Relaxed structures: Fe2CoPtNi2

Biaxial strain was applied to Fe2CoPtNi2 in the (110) plane. Positive strain is tensile. The atoms and the rest of the lattice relaxed, so that the only stress is the imposed one.

Fe2CoPtNi2 (P4mm), spin-polarized, relaxed in r2SCAN:
{"group": "P4mm", "cell": {"a": 2.594, "c": 10.696}, "sites": [["Co", "1b", 0.5, 0.5, 0.5073], ["Fe", "1a", 0, 0, 0.6759], ["Fe", "1a", 0, 0, 0.9946], ["Ni", "1b", 0.5, 0.5, 0.1538], ["Ni", "1b", 0.5, 0.5, 0.8348], ["Pt", "1a", 0, 0, 0.3335]]}

Fe2CoPtNi2 (P4mm), spin-polarized, relaxed in r2SCAN+rVV10:
{"group": "P4mm", "cell": {"a": 2.586, "c": 10.645}, "sites": [["Co", "1b", 0.5, 0.5, 0.5075], ["Fe", "1a", 0, 0, 0.6757], ["Fe", "1a", 0, 0, 0.9946], ["Ni", "1b", 0.5, 0.5, 0.1539], ["Ni", "1b", 0.5, 0.5, 0.8347], ["Pt", "1a", 0, 0, 0.3335]]}

Fe2CoPtNi2 (P4mm), -0.8% biaxial strain in the (110) plane, spin-polarized, relaxed in r2SCAN:
{"group": "Cmm2", "cell": {"a": 3.639, "b": 3.712, "c": 10.608}, "sites": [["Co", "2b", 0, 0.5, 0.5083], ["Fe", "2a", 0, 0, 0.6754], ["Fe", "2a", 0, 0, 0.9945], ["Ni", "2b", 0, 0.5, 0.1537], ["Ni", "2b", 0, 0.5, 0.8343], ["Pt", "2a", 0, 0, 0.3338]]}

Fe2CoPtNi2 (P4mm), -0.8% biaxial strain in the (110) plane, spin-polarized, relaxed in r2SCAN+rVV10:
{"group": "Cmm2", "cell": {"a": 3.627, "b": 3.699, "c": 10.56}, "sites": [["Co", "2b", 0, 0.5, 0.5085], ["Fe", "2a", 0, 0, 0.6752], ["Fe", "2a", 0, 0, 0.9945], ["Ni", "2b", 0, 0.5, 0.1537], ["Ni", "2b", 0, 0.5, 0.8342], ["Pt", "2a", 0, 0, 0.3338]]}

Fe2CoPtNi2 (P4mm), -0.8% biaxial strain in the (110) plane, spin-polarized, relaxed in HSE06 (doubtful: it relaxed to a cell whose proportions differ from the given one's by over 8%):
{"group": "Cmm2", "cell": {"a": 3.808, "b": 3.907, "c": 10.168}, "sites": [["Co", "2b", 0, 0.5, 0.516], ["Fe", "2a", 0, 0, 0.6694], ["Fe", "2a", 0, 0, 0.9962], ["Ni", "2b", 0, 0.5, 0.1529], ["Ni", "2b", 0, 0.5, 0.8292], ["Pt", "2a", 0, 0, 0.3363]]}

Fe2CoPtNi2 (P4mm), -0.8% biaxial strain in the (110) plane, spin-polarized, relaxed in HISS (doubtful: it relaxed to a cell whose proportions differ from the given one's by over 8%):
{"group": "Cmm2", "cell": {"a": 3.821, "b": 4.062, "c": 10.157}, "sites": [["Co", "2b", 0, 0.5, 0.5085], ["Fe", "2a", 0, 0, 0.6742], ["Fe", "2a", 0, 0, 0.9915], ["Ni", "2b", 0, 0.5, 0.1594], ["Ni", "2b", 0, 0.5, 0.8318], ["Pt", "2a", 0, 0, 0.3346]]}

Fe2CoPtNi2 (P4mm), -1.6% biaxial strain in the (110) plane, spin-polarized, relaxed in r2SCAN:
{"group": "Cmm2", "cell": {"a": 3.61, "b": 3.761, "c": 10.523}, "sites": [["Co", "2b", 0, 0.5, 0.5109], ["Fe", "2a", 0, 0, 0.674], ["Fe", "2a", 0, 0, 0.9942], ["Ni", "2b", 0, 0.5, 0.1537], ["Ni", "2b", 0, 0.5, 0.8327], ["Pt", "2a", 0, 0, 0.3345]]}

Fe2CoPtNi2 (P4mm), -1.6% biaxial strain in the (110) plane, spin-polarized, relaxed in PBEsol:
{"group": "Cmm2", "cell": {"a": 3.576, "b": 3.707, "c": 10.395}, "sites": [["Co", "2b", 0, 0.5, 0.5121], ["Fe", "2a", 0, 0, 0.6737], ["Fe", "2a", 0, 0, 0.9937], ["Ni", "2b", 0, 0.5, 0.1525], ["Ni", "2b", 0, 0.5, 0.8332], ["Pt", "2a", 0, 0, 0.3348]]}

Fe2CoPtNi2 (P4mm), -1.6% biaxial strain in the (110) plane, spin-polarized, relaxed in r2SCAN+rVV10:
{"group": "Cmm2", "cell": {"a": 3.598, "b": 3.747, "c": 10.475}, "sites": [["Co", "2b", 0, 0.5, 0.5107], ["Fe", "2a", 0, 0, 0.6741], ["Fe", "2a", 0, 0, 0.9942], ["Ni", "2b", 0, 0.5, 0.1536], ["Ni", "2b", 0, 0.5, 0.833], ["Pt", "2a", 0, 0, 0.3344]]}

Fe2CoPtNi2 (P4mm), -1.6% biaxial strain in the (110) plane, spin-polarized, relaxed in HSE06 (doubtful: it relaxed to a cell whose proportions differ from the given one's by over 8%):
{"group": "Cmm2", "cell": {"a": 3.777, "b": 3.937, "c": 10.086}, "sites": [["Co", "2b", 0, 0.5, 0.5164], ["Fe", "2a", 0, 0, 0.6693], ["Fe", "2a", 0, 0, 0.9961], ["Ni", "2b", 0, 0.5, 0.1525], ["Ni", "2b", 0, 0.5, 0.8294], ["Pt", "2a", 0, 0, 0.3363]]}

Fe2CoPtNi2 (P4mm), -1.6% biaxial strain in the (110) plane, spin-polarized, relaxed in HISS (doubtful: it relaxed to a cell whose proportions differ from the given one's by over 8%):
{"group": "Cmm2", "cell": {"a": 3.79, "b": 4.082, "c": 10.075}, "sites": [["Co", "2b", 0, 0.5, 0.5091], ["Fe", "2a", 0, 0, 0.674], ["Fe", "2a", 0, 0, 0.9918], ["Ni", "2b", 0, 0.5, 0.1588], ["Ni", "2b", 0, 0.5, 0.8317], ["Pt", "2a", 0, 0, 0.3346]]}

Fe2CoPtNi2 (P4mm), -2.4% biaxial strain in the (110) plane, spin-polarized, relaxed in r2SCAN:
{"group": "Cmm2", "cell": {"a": 3.58, "b": 3.807, "c": 10.437}, "sites": [["Co", "2b", 0, 0.5, 0.5132], ["Fe", "2a", 0, 0, 0.6726], ["Fe", "2a", 0, 0, 0.9938], ["Ni", "2b", 0, 0.5, 0.1538], ["Ni", "2b", 0, 0.5, 0.8313], ["Pt", "2a", 0, 0, 0.3353]]}

Fe2CoPtNi2 (P4mm), -2.4% biaxial strain in the (110) plane, spin-polarized, relaxed in PBEsol:
{"group": "Cmm2", "cell": {"a": 3.547, "b": 3.743, "c": 10.311}, "sites": [["Co", "2b", 0, 0.5, 0.5128], ["Fe", "2a", 0, 0, 0.6736], ["Fe", "2a", 0, 0, 0.9936], ["Ni", "2b", 0, 0.5, 0.1522], ["Ni", "2b", 0, 0.5, 0.833], ["Pt", "2a", 0, 0, 0.3348]]}

Fe2CoPtNi2 (P4mm), -2.4% biaxial strain in the (110) plane, spin-polarized, relaxed in r2SCAN+rVV10:
{"group": "Cmm2", "cell": {"a": 3.569, "b": 3.793, "c": 10.39}, "sites": [["Co", "2b", 0, 0.5, 0.5132], ["Fe", "2a", 0, 0, 0.6727], ["Fe", "2a", 0, 0, 0.9938], ["Ni", "2b", 0, 0.5, 0.1537], ["Ni", "2b", 0, 0.5, 0.8314], ["Pt", "2a", 0, 0, 0.3352]]}

Fe2CoPtNi2 (P4mm), -2.4% biaxial strain in the (110) plane, spin-polarized, relaxed in HSE06 (doubtful: it relaxed to a cell whose proportions differ from the given one's by over 8%):
{"group": "Cmm2", "cell": {"a": 3.747, "b": 3.968, "c": 10.004}, "sites": [["Co", "2b", 0, 0.5, 0.5165], ["Fe", "2a", 0, 0, 0.6695], ["Fe", "2a", 0, 0, 0.9961], ["Ni", "2b", 0, 0.5, 0.1522], ["Ni", "2b", 0, 0.5, 0.8296], ["Pt", "2a", 0, 0, 0.3362]]}

Fe2CoPtNi2 (P4mm), -2.4% biaxial strain in the (110) plane, spin-polarized, relaxed in HISS (doubtful: it relaxed to a cell whose proportions differ from the given one's by over 8%):
{"group": "Cmm2", "cell": {"a": 3.759, "b": 4.1, "c": 9.993}, "sites": [["Co", "2b", 0, 0.5, 0.5097], ["Fe", "2a", 0, 0, 0.6739], ["Fe", "2a", 0, 0, 0.9921], ["Ni", "2b", 0, 0.5, 0.158], ["Ni", "2b", 0, 0.5, 0.8317], ["Pt", "2a", 0, 0, 0.3345]]}

Fe2CoPtNi2 (P4mm), -2.4% biaxial strain in the (110) plane, other dimensions held, spin-polarized, relaxed in r2SCAN:
{"group": "Cmm2", "cell": {"a": 3.58, "b": 3.668, "c": 10.437}, "sites": [["Co", "2b", 0, 0.5, 0.5103], ["Fe", "2a", 0, 0, 0.675], ["Fe", "2a", 0, 0, 0.9939], ["Ni", "2b", 0, 0.5, 0.1532], ["Ni", "2b", 0, 0.5, 0.8336], ["Pt", "2a", 0, 0, 0.334]]}

Fe2CoPtNi2 (P4mm), -2.4% biaxial strain in the (110) plane, other dimensions held, spin-polarized, relaxed in PBEsol:
{"group": "Cmm2", "cell": {"a": 3.547, "b": 3.634, "c": 10.311}, "sites": [["Co", "2b", 0, 0.5, 0.5126], ["Fe", "2a", 0, 0, 0.674], ["Fe", "2a", 0, 0, 0.9934], ["Ni", "2b", 0, 0.5, 0.152], ["Ni", "2b", 0, 0.5, 0.8333], ["Pt", "2a", 0, 0, 0.3347]]}

Fe2CoPtNi2 (P4mm), -2.4% biaxial strain in the (110) plane, other dimensions held, spin-polarized, relaxed in r2SCAN+rVV10:
{"group": "Cmm2", "cell": {"a": 3.569, "b": 3.657, "c": 10.39}, "sites": [["Co", "2b", 0, 0.5, 0.5104], ["Fe", "2a", 0, 0, 0.675], ["Fe", "2a", 0, 0, 0.9939], ["Ni", "2b", 0, 0.5, 0.1531], ["Ni", "2b", 0, 0.5, 0.8336], ["Pt", "2a", 0, 0, 0.334]]}

Fe2CoPtNi2 (P4mm), -2.4% biaxial strain in the (110) plane, other dimensions held, spin-polarized, relaxed in HSE06 (doubtful: it relaxed to a cell whose proportions differ from the given one's by over 8%):
{"group": "Cmm2", "cell": {"a": 3.747, "b": 3.839, "c": 10.004}, "sites": [["Co", "2b", 0, 0.5, 0.5176], ["Fe", "2a", 0, 0, 0.6697], ["Fe", "2a", 0, 0, 0.9956], ["Ni", "2b", 0, 0.5, 0.1516], ["Ni", "2b", 0, 0.5, 0.8294], ["Pt", "2a", 0, 0, 0.3361]]}

Fe2CoPtNi2 (P4mm), -2.4% biaxial strain in the (110) plane, other dimensions held, spin-polarized, relaxed in HISS (doubtful: it relaxed to a cell whose proportions differ from the given one's by over 8%):
{"group": "Cmm2", "cell": {"a": 3.759, "b": 3.852, "c": 9.993}, "sites": [["Co", "2b", 0, 0.5, 0.5147], ["Fe", "2a", 0, 0, 0.6709], ["Fe", "2a", 0, 0, 0.9955], ["Ni", "2b", 0, 0.5, 0.1532], ["Ni", "2b", 0, 0.5, 0.8303], ["Pt", "2a", 0, 0, 0.3353]]}
